Relaxed structures: Pd6CuGa5

Films of Pd6CuGa5 with (001) faces were cut to different thicknesses. Each has the bulk's composition, and bare surfaces. Indices refer to the conventional cell of the ordered crystal (P2/m). On the tetragonal axes of the simpler crystal in which Cu and Ga aren't told apart, (001) is of the type {110}. The in-plane lattice was held at the bulk's, and all atoms relaxed.

Pd6CuGa5 (P2/m), relaxed in PBEsol:
{"group": "P2/m", "cell": {"a": 4.088, "b": 6.68, "c": 6.512, "beta": 108.04}, "sites": [["Cu", "1d", 0.5, 0, 0], ["Ga", "1e", 0.5, 0.5, 0], ["Ga", "2m", 0.1502, 0, 0.2994], ["Ga", "2n", 0.1744, 0.5, 0.3478], ["Pd", "2i", 0, 0.2782, 0], ["Pd", "4o", 0.3303, 0.2364, 0.6614]]}

The (001) surface of Pd6CuGa5 (P2/m), 6.1 Å film, relaxed in r2SCAN:
12
Lattice="6.6859 0 0 0 4.1177 0 0 0 17.2957" pbc="T T F"
Ga 3.343 2.096 6.374
Pd 1.72 0.037 6.655
Pd 4.966 0.037 6.655
Ga 0 2.096 6.734
Cu 0 0.037 8.648
Ga 3.343 0.037 8.648
Pd 1.792 2.096 8.648
Pd 4.893 2.096 8.648
Pd 1.72 0.037 10.641
Pd 4.966 0.037 10.641
Ga 0 2.096 10.562
Ga 3.343 2.096 10.922

The (001) surface of Pd6CuGa5 (P2/m), 6.1 Å film, relaxed in PBEsol:
12
Lattice="6.6832 0 0 0 4.0869 0 0 0 17.2957" pbc="T T F"
Ga 3.342 2.08 6.383
Pd 1.719 0.037 6.672
Pd 4.964 0.037 6.672
Ga 0 2.08 6.739
Cu 0 0.037 8.648
Ga 3.342 0.037 8.648
Pd 1.789 2.08 8.648
Pd 4.894 2.08 8.648
Pd 1.719 0.037 10.623
Pd 4.964 0.037 10.623
Ga 0 2.08 10.556
Ga 3.342 2.08 10.912

The (001) surface of Pd6CuGa5 (P2/m), 12.3 Å film, relaxed in r2SCAN:
24
Lattice="6.6859 0 0 0 4.1177 0 0 0 23.4296" pbc="T T F"
Ga 3.343 2.114 6.294
Pd 1.772 0.056 6.605
Pd 4.914 0.056 6.605
Ga 0 2.114 6.746
Cu 0 0.056 8.517
Ga 3.343 0.056 8.605
Pd 1.822 2.114 8.692
Pd 4.864 2.114 8.692
Ga 0 2.114 10.496
Pd 1.558 0.056 10.717
Pd 5.128 0.056 10.717
Ga 3.343 2.114 10.779
Ga 3.343 0.056 12.651
Pd 1.558 2.114 12.712
Pd 5.128 2.114 12.712
Ga 0 0.056 12.934
Pd 1.822 0.056 14.738
Pd 4.864 0.056 14.738
Ga 3.343 2.114 14.825
Cu 0 2.114 14.912
Ga 0 0.056 16.684
Pd 1.772 2.114 16.824
Pd 4.914 2.114 16.824
Ga 3.343 0.056 17.136

The (001) surface of Pd6CuGa5 (P2/m), 12.3 Å film, relaxed in PBEsol:
24
Lattice="6.6832 0 0 0 4.0869 0 0 0 23.4296" pbc="T T F"
Ga 3.342 2.099 6.334
Pd 1.766 0.055 6.651
Pd 4.917 0.055 6.651
Ga 0 2.099 6.762
Cu 0 0.055 8.546
Ga 3.342 0.055 8.634
Pd 1.817 2.099 8.711
Pd 4.866 2.099 8.711
Ga 0 2.099 10.501
Pd 1.563 0.055 10.725
Pd 5.121 0.055 10.725
Ga 3.342 2.099 10.78
Ga 3.342 0.055 12.65
Pd 1.563 2.099 12.705
Pd 5.121 2.099 12.705
Ga 0 0.055 12.928
Pd 1.817 0.055 14.719
Pd 4.866 0.055 14.719
Ga 3.342 2.099 14.796
Cu 0 2.099 14.883
Ga 0 0.055 16.667
Pd 1.766 2.099 16.779
Pd 4.917 2.099 16.779
Ga 3.342 0.055 17.095

The (001) surface of Pd6CuGa5 (P2/m), 18.4 Å film, relaxed in r2SCAN:
36
Lattice="6.6859 0 0 0 4.1177 0 0 0 29.5634" pbc="T T F"
Ga 3.343 2.124 6.216
Pd 1.793 0.065 6.544
Pd 4.893 0.065 6.544
Ga 0 2.124 6.705
Cu 0 0.065 8.444
Ga 3.343 0.065 8.56
Pd 1.823 2.124 8.632
Pd 4.863 2.124 8.632
Ga 0 2.125 10.45
Pd 1.549 0.065 10.644
Pd 5.137 0.065 10.644
Ga 3.343 2.125 10.726
Ga 3.343 0.068 12.605
Pd 1.575 2.126 12.643
Pd 5.111 2.126 12.643
Ga 0 0.068 12.925
Pd 1.863 0.074 14.782
Pd 4.823 0.074 14.782
Cu 0 2.133 14.782
Ga 3.343 2.133 14.782
Ga 0 0.08 16.638
Pd 1.575 2.14 16.92
Pd 5.111 2.14 16.92
Ga 3.343 0.081 16.958
Ga 3.343 2.141 18.838
Pd 1.549 0.083 18.92
Pd 5.137 0.083 18.92
Ga 0 2.141 19.113
Pd 1.823 2.142 20.931
Pd 4.863 2.142 20.931
Ga 3.343 0.083 21.003
Cu 0 0.083 21.119
Ga 0 2.142 22.858
Pd 1.793 0.083 23.019
Pd 4.893 0.083 23.019
Ga 3.343 2.142 23.348

The (001) surface of Pd6CuGa5 (P2/m), 18.4 Å film, relaxed in PBEsol:
36
Lattice="6.6832 0 0 0 4.0869 0 0 0 29.5634" pbc="T T F"
Ga 3.342 2.107 6.285
Pd 1.785 0.063 6.613
Pd 4.899 0.063 6.613
Ga 0 2.107 6.75
Cu 0 0.063 8.499
Ga 3.342 0.063 8.613
Pd 1.821 2.107 8.677
Pd 4.862 2.107 8.677
Ga 0 2.107 10.48
Pd 1.55 0.063 10.677
Pd 5.134 0.063 10.677
Ga 3.342 2.108 10.756
Ga 3.342 0.066 12.622
Pd 1.574 2.109 12.665
Pd 5.109 2.109 12.665
Ga 0 0.066 12.942
Pd 1.863 0.074 14.782
Pd 4.821 0.074 14.782
Cu 0 2.117 14.782
Ga 3.342 2.117 14.782
Ga 0 0.081 16.621
Ga 3.342 0.081 16.942
Pd 1.574 2.125 16.898
Pd 5.109 2.125 16.898
Ga 3.342 2.126 18.808
Pd 1.55 0.084 18.886
Pd 5.134 0.084 18.886
Ga 0 2.127 19.084
Pd 1.821 2.127 20.887
Pd 4.862 2.127 20.887
Ga 3.342 0.084 20.951
Cu 0 0.084 21.064
Ga 0 2.127 22.814
Pd 1.785 0.084 22.951
Pd 4.899 0.084 22.951
Ga 3.342 2.127 23.279
